Relaxed structures: SnTiSSe3

In SnTiSSe3, every Ti atom was replaced by Mo, Hf or Ir. Each began in the structure of SnTiSSe3, and the atoms and the lattice relaxed within its symmetry.

SnTiSSe3 (Pm), relaxed in optB86b-vdW (VASP):
{"group": "Pm", "cell": {"a": 6.005, "b": 3.599, "c": 6.574, "beta": 90.13}, "sites": [["S", "1a", 0.2365, 0, 0.3447], ["Se", "1a", 0.7501, 0, 0.6436], ["Se", "1b", 0.2636, 0.5, 0.8243], ["Se", "1b", 0.737, 0.5, 0.2014], ["Sn", "1a", 0.9811, 0, 0.9922], ["Ti", "1b", 0.0318, 0.5, 0.4939]]}

SnTiSSe3 (Pm), relaxed in BEEF-vdW (VASP):
{"group": "Pm", "cell": {"a": 6.566, "b": 3.653, "c": 6.669, "beta": 90.16}, "sites": [["S", "1a", 0.2191, 0, 0.6489], ["Se", "1a", 0.7694, 0, 0.36], ["Se", "1b", 0.238, 0.5, 0.1703], ["Se", "1b", 0.7625, 0.5, 0.7975], ["Sn", "1a", 0.9734, 0, 0.0162], ["Ti", "1b", 0.0376, 0.5, 0.5072]]}

SnTiSSe3 (Pm), relaxed in rev-vdW-DF2 (CP2K):
{"group": "Pm", "cell": {"a": 6.003, "b": 3.647, "c": 6.658, "beta": 90.23}, "sites": [["S", "1a", 0.2399, 0, 0.6479], ["Se", "1a", 0.7482, 0, 0.3602], ["Se", "1b", 0.2632, 0.5, 0.1755], ["Se", "1b", 0.7381, 0.5, 0.7945], ["Sn", "1a", 0.9737, 0, 0.0144], ["Ti", "1b", 0.0368, 0.5, 0.5076]]}

SnMoSSe3 (Pm), unstable to distortion according to a learned potential, relaxed in BEEF-vdW (VASP):
{"group": "Pm", "cell": {"a": 6.292, "b": 3.601, "c": 6.875, "beta": 92.57}, "sites": [["Mo", "1b", 0.0441, 0.5, 0.5066], ["S", "1a", 0.2193, 0, 0.3425], ["Se", "1a", 0.7756, 0, 0.6355], ["Se", "1b", 0.2509, 0.5, 0.8082], ["Se", "1b", 0.7459, 0.5, 0.2034], ["Sn", "1a", 0.9641, 0, 0.0038]]}

SnMoSSe3 (Pm), unstable to distortion according to a learned potential, relaxed in rev-vdW-DF2 (CP2K):
{"group": "Pm", "cell": {"a": 5.81, "b": 3.592, "c": 6.905, "beta": 92.87}, "sites": [["Mo", "1b", 0.0421, 0.5, 0.5057], ["S", "1a", 0.24, 0, 0.348], ["Se", "1a", 0.7534, 0, 0.6351], ["Se", "1b", 0.276, 0.5, 0.8041], ["Se", "1b", 0.7248, 0.5, 0.2044], ["Sn", "1a", 0.9637, 0, 0.0027]]}

SnHfSSe3 (Pm), relaxed in r2SCAN+rVV10 (our DFT code):
{"group": "Pm", "cell": {"a": 6.162, "b": 3.737, "c": 6.614, "beta": 91.99}, "sites": [["Hf", "1b", 0.0248, 0.5, 0.5041], ["S", "1a", 0.2378, 0, 0.6652], ["Se", "1a", 0.75, 0, 0.3414], ["Se", "1b", 0.2557, 0.5, 0.1631], ["Se", "1b", 0.747, 0.5, 0.8176], ["Sn", "1a", 0.9848, 0, 0.0086]]}

SnHfSSe3 (Pm), relaxed in rVV10 (our DFT code):
{"group": "Pm", "cell": {"a": 6.089, "b": 3.791, "c": 6.828, "beta": 92.77}, "sites": [["Hf", "1b", 0.039, 0.5, 0.5071], ["S", "1a", 0.2542, 0, 0.6523], ["Se", "1a", 0.7399, 0, 0.3487], ["Se", "1b", 0.2579, 0.5, 0.1628], ["Se", "1b", 0.7435, 0.5, 0.8055], ["Sn", "1a", 0.9654, 0, 0.0236]]}

SnHfSSe3 (Pm), relaxed in BEEF-vdW (VASP):
{"group": "Pm", "cell": {"a": 6.637, "b": 3.773, "c": 6.843, "beta": 92.49}, "sites": [["Hf", "1b", 0.039, 0.5, 0.5066], ["S", "1a", 0.2368, 0, 0.6413], ["Se", "1a", 0.7607, 0, 0.3532], ["Se", "1b", 0.2314, 0.5, 0.1589], ["Se", "1b", 0.7701, 0.5, 0.8083], ["Sn", "1a", 0.9621, 0, 0.0318]]}

SnHfSSe3 (Pm), relaxed in rev-vdW-DF2 (CP2K):
{"group": "Pm", "cell": {"a": 6.091, "b": 3.766, "c": 6.773, "beta": 92.59}, "sites": [["Hf", "1b", 0.0372, 0.5, 0.5069], ["S", "1a", 0.2532, 0, 0.6501], ["Se", "1a", 0.7411, 0, 0.3511], ["Se", "1b", 0.2581, 0.5, 0.164], ["Se", "1b", 0.7437, 0.5, 0.8047], ["Sn", "1a", 0.9667, 0, 0.0233]]}

SnIrSSe3 (Pm), relaxed in rVV10 (our DFT code):
{"group": "Pm", "cell": {"a": 5.293, "b": 3.807, "c": 6.745, "beta": 91.19}, "sites": [["Ir", "1b", 0.0068, 0.5, 0.4966], ["S", "1a", 0.2333, 0, 0.3587], ["Se", "1a", 0.7508, 0, 0.6428], ["Se", "1b", 0.2893, 0.5, 0.8016], ["Se", "1b", 0.7163, 0.5, 0.1947], ["Sn", "1a", 0.0037, 0, 0.0056]]}

SnIrSSe3 (Pm), relaxed in optB86b-vdW (VASP):
{"group": "Pm", "cell": {"a": 5.186, "b": 3.756, "c": 6.65, "beta": 91.03}, "sites": [["Ir", "1b", 0.0066, 0.5, 0.4964], ["S", "1a", 0.2354, 0, 0.3585], ["Se", "1a", 0.7487, 0, 0.6435], ["Se", "1b", 0.2918, 0.5, 0.8011], ["Se", "1b", 0.7134, 0.5, 0.1949], ["Sn", "1a", 0.0041, 0, 0.0056]]}

SnIrSSe3 (Pm), relaxed in BEEF-vdW (VASP):
{"group": "Pm", "cell": {"a": 5.476, "b": 3.777, "c": 6.692, "beta": 90.85}, "sites": [["Ir", "1b", 0.0074, 0.5, 0.4966], ["S", "1a", 0.2237, 0, 0.3565], ["Se", "1a", 0.7597, 0, 0.6445], ["Se", "1b", 0.2792, 0.5, 0.8014], ["Se", "1b", 0.7266, 0.5, 0.1955], ["Sn", "1a", 0.0034, 0, 0.0056]]}

SnIrSSe3 (Pm), relaxed in rev-vdW-DF2 (CP2K):
{"group": "Pm", "cell": {"a": 5.249, "b": 3.775, "c": 6.72, "beta": 91.23}, "sites": [["Ir", "1b", 0.0078, 0.5, 0.4964], ["S", "1a", 0.2329, 0, 0.3614], ["Se", "1a", 0.7499, 0, 0.641], ["Se", "1b", 0.2915, 0.5, 0.7991], ["Se", "1b", 0.7149, 0.5, 0.1972], ["Sn", "1a", 0.003, 0, 0.0048]]}

SnHfSSe3 (Pm), held on the lattice of SnTiSSe3, relaxed in r2SCAN+rVV10 (our DFT code):
{"group": "Pm", "cell": {"a": 6.068, "b": 3.633, "c": 6.495, "beta": 90.99}, "sites": [["Hf", "1b", 0.0231, 0.5, 0.5033], ["S", "1a", 0.2461, 0, 0.6655], ["Se", "1a", 0.7416, 0, 0.3439], ["Se", "1b", 0.264, 0.5, 0.1612], ["Se", "1b", 0.7383, 0.5, 0.8198], ["Sn", "1a", 0.9868, 0, 0.0064]]}

SnHfSSe3 (Pm), held on the lattice of SnTiSSe3, relaxed in rVV10 (our DFT code):
{"group": "Pm", "cell": {"a": 6.013, "b": 3.667, "c": 6.7, "beta": 90.43}, "sites": [["Hf", "1b", 0.0341, 0.5, 0.505], ["S", "1a", 0.2552, 0, 0.6595], ["Se", "1a", 0.7354, 0, 0.3513], ["Se", "1b", 0.2686, 0.5, 0.16], ["Se", "1b", 0.7316, 0.5, 0.8107], ["Sn", "1a", 0.975, 0, 0.0134]]}

SnHfSSe3 (Pm), held on the lattice of SnTiSSe3, relaxed in BEEF-vdW (VASP):
{"group": "Pm", "cell": {"a": 6.563, "b": 3.655, "c": 6.674, "beta": 90.23}, "sites": [["Hf", "1b", 0.0313, 0.5, 0.5045], ["S", "1a", 0.2322, 0, 0.6578], ["Se", "1a", 0.7585, 0, 0.3518], ["Se", "1b", 0.2454, 0.5, 0.1579], ["Se", "1b", 0.7551, 0.5, 0.8139], ["Sn", "1a", 0.9776, 0, 0.0142]]}

SnHfSSe3 (Pm), held on the lattice of SnTiSSe3, relaxed in rev-vdW-DF2 (CP2K):
{"group": "Pm", "cell": {"a": 6.005, "b": 3.647, "c": 6.658, "beta": 90.27}, "sites": [["Hf", "1b", 0.0327, 0.5, 0.5052], ["S", "1a", 0.2552, 0, 0.6563], ["Se", "1a", 0.7361, 0, 0.3537], ["Se", "1b", 0.2688, 0.5, 0.1612], ["Se", "1b", 0.7316, 0.5, 0.8098], ["Sn", "1a", 0.9756, 0, 0.0137]]}
